Relaxed structures: ScTiIrCo

In ScTiIrCo, one Ti atom in 8 was replaced by Nb, Hf or W. All runs used one cell of 32 atoms, in which the atoms and the lattice relaxed.

Nb substituting for Ti in ScTiIrCo (F-43m), 1 in 8, spin-polarized, relaxed in PBEsol:
{"group": "F-43m", "cell": {"a": 12.357}, "sites": [["Co", "16e", 0.1244, 0.1244, 0.6244], ["Co", "16e", 0.1247, 0.1247, 0.1247], ["Ir", "16e", 0.1248, 0.1248, 0.8752], ["Ir", "16e", 0.1249, 0.1249, 0.3751], ["Nb", "4d", 0.25, 0.25, 0.75], ["Sc", "4a", 0, 0, 0], ["Sc", "4b", 0, 0, 0.5], ["Sc", "24g", 0.0015, 0.25, 0.25], ["Ti", "4c", 0.25, 0.25, 0.25], ["Ti", "24f", 0, 0, 0.2501]]}

Nb substituting for Ti in ScTiIrCo (F-43m), 1 in 8, spin-polarized, relaxed in r2SCAN:
{"group": "F-43m", "cell": {"a": 12.506}, "sites": [["Co", "16e", 0.1244, 0.1244, 0.6244], ["Co", "16e", 0.1247, 0.1247, 0.1247], ["Ir", "16e", 0.1249, 0.1249, 0.3751], ["Ir", "16e", 0.1252, 0.1252, 0.8748], ["Nb", "4d", 0.25, 0.25, 0.75], ["Sc", "4a", 0, 0, 0], ["Sc", "4b", 0, 0, 0.5], ["Sc", "24g", 0.0017, 0.25, 0.25], ["Ti", "4c", 0.25, 0.25, 0.25], ["Ti", "24f", 0, 0, 0.2501]]}

Hf substituting for Ti in ScTiIrCo (F-43m), 1 in 8, spin-polarized, relaxed in PBEsol:
{"group": "F-43m", "cell": {"a": 12.378}, "sites": [["Co", "16e", 0.1227, 0.1227, 0.6227], ["Co", "16e", 0.125, 0.125, 0.125], ["Hf", "4d", 0.25, 0.25, 0.75], ["Ir", "16e", 0.1232, 0.1232, 0.8768], ["Ir", "16e", 0.125, 0.125, 0.375], ["Sc", "4a", 0, 0, 0], ["Sc", "4b", 0, 0, 0.5], ["Sc", "24g", 0.0016, 0.25, 0.25], ["Ti", "4c", 0.25, 0.25, 0.25], ["Ti", "24f", 0, 0, 0.2504]]}

Hf substituting for Ti in ScTiIrCo (F-43m), 1 in 8, spin-polarized, relaxed in r2SCAN:
{"group": "F-43m", "cell": {"a": 12.528}, "sites": [["Co", "16e", 0.1229, 0.1229, 0.6229], ["Co", "16e", 0.125, 0.125, 0.125], ["Hf", "4d", 0.25, 0.25, 0.75], ["Ir", "16e", 0.1234, 0.1234, 0.8766], ["Ir", "16e", 0.125, 0.125, 0.375], ["Sc", "4a", 0, 0, 0], ["Sc", "4b", 0, 0, 0.5], ["Sc", "24g", 0.0016, 0.25, 0.25], ["Ti", "4c", 0.25, 0.25, 0.25], ["Ti", "24f", 0, 0, 0.2504]]}

W substituting for Ti in ScTiIrCo (F-43m), 1 in 8, spin-polarized, relaxed in PBEsol:
{"group": "F-43m", "cell": {"a": 12.341}, "sites": [["Co", "16e", 0.1247, 0.1247, 0.1247], ["Co", "16e", 0.126, 0.126, 0.626], ["Ir", "16e", 0.1248, 0.1248, 0.3752], ["Ir", "16e", 0.1258, 0.1258, 0.8742], ["Sc", "4a", 0, 0, 0], ["Sc", "4b", 0, 0, 0.5], ["Sc", "24g", 0.001, 0.25, 0.25], ["Ti", "4c", 0.25, 0.25, 0.25], ["Ti", "24f", 0, 0, 0.2497], ["W", "4d", 0.25, 0.25, 0.75]]}

W substituting for Ti in ScTiIrCo (F-43m), 1 in 8, spin-polarized, relaxed in r2SCAN:
{"group": "F-43m", "cell": {"a": 12.486}, "sites": [["Co", "16e", 0.1248, 0.1248, 0.1248], ["Co", "16e", 0.1257, 0.1257, 0.6257], ["Ir", "16e", 0.1248, 0.1248, 0.3752], ["Ir", "16e", 0.1265, 0.1265, 0.8735], ["Sc", "4a", 0, 0, 0], ["Sc", "4b", 0, 0, 0.5], ["Sc", "24g", 0.0011, 0.25, 0.25], ["Ti", "4c", 0.25, 0.25, 0.25], ["Ti", "24f", 0, 0, 0.2497], ["W", "4d", 0.25, 0.25, 0.75]]}
